Relaxed structures: PdGe

Films of PdGe with (010) faces were cut to different thicknesses. Each has the bulk's composition, and bare surfaces. The in-plane lattice was held at the bulk's, and all atoms relaxed.

The (010) surface of PdGe (Pnma), 3.5 Å film, relaxed in PBEsol (GPAW):
8
Lattice="6.2209 0 0 0 5.7642 0 0 0 14.7641" pbc="T T F"
Ge 3.11 1.441 6.048
Ge 0 4.323 6.048
Pd 1.555 0 7.382
Pd 4.666 0 7.382
Pd 1.555 2.882 7.382
Pd 4.666 2.882 7.382
Ge 0 1.441 8.716
Ge 3.111 4.323 8.716

The (010) surface of PdGe (Pnma), 5.3 Å film, relaxed in PBEsol (GPAW):
12
Lattice="6.2209 0 0 0 5.7642 0 0 0 16.5281" pbc="T T F"
Ge 2.746 1.05 6.588
Ge 0.364 3.932 6.588
Pd 5.022 0.063 6.673
Pd 4.31 2.945 6.673
Ge 5.783 1.794 8.264
Pd 1.908 2.836 8.264
Ge 3.548 4.676 8.264
Pd 1.202 5.718 8.264
Pd 5.022 0.063 9.855
Ge 2.746 1.05 9.94
Pd 4.31 2.945 9.855
Ge 0.364 3.932 9.94
